Relaxed structures: AgBC4N4

In AgBC4N4, a fraction x of the N atoms was replaced by P. Every composition used one cell of 10 atoms with 4 of these sites, and the atoms and the lattice relaxed.

AgBC4N4 (P-43m), relaxed in MS0 (VASP):
{"group": "P-43m", "cell": {"a": 5.74}, "sites": [["Ag", "1a", 0, 0, 0], ["B", "1b", 0.5, 0.5, 0.5], ["C", "4e", 0.3411, 0.3411, 0.3411], ["N", "4e", 0.225, 0.225, 0.225]]}

AgBC4P2N2 (Cmm2), relaxed in r2SCAN+D3(BJ) (our DFT code):
{"group": "Cmm2", "cell": {"a": 8.162, "b": 9.182, "c": 5.904}, "sites": [["Ag", "2a", 0, 0, 0.9775], ["B", "2b", 0, 0.5, 0.5082], ["C", "4d", 0.1585, 0.5, 0.6643], ["C", "4e", 0, 0.3581, 0.359], ["N", "4d", 0.2228, 0, 0.7695], ["P", "4e", 0, 0.2186, 0.2144]]}

AgBC4P2N2 (Cmm2), relaxed in MS0 (VASP):
{"group": "Cmm2", "cell": {"a": 8.184, "b": 9.14, "c": 6.01}, "sites": [["Ag", "2a", 0, 0, 0.973], ["B", "2b", 0, 0.5, 0.5093], ["C", "4d", 0.1581, 0.5, 0.6635], ["C", "4e", 0, 0.358, 0.3611], ["N", "4d", 0.2242, 0, 0.7691], ["P", "4e", 0, 0.2202, 0.2151]]}

AgBC4P4 (P-43m), unstable to distortion according to a learned potential, relaxed in MS0 (VASP):
{"group": "P-43m", "cell": {"a": 6.5}, "sites": [["Ag", "1a", 0, 0, 0], ["B", "1b", 0.5, 0.5, 0.5], ["C", "4e", 0.3596, 0.3596, 0.3596], ["P", "4e", 0.223, 0.223, 0.223]]}
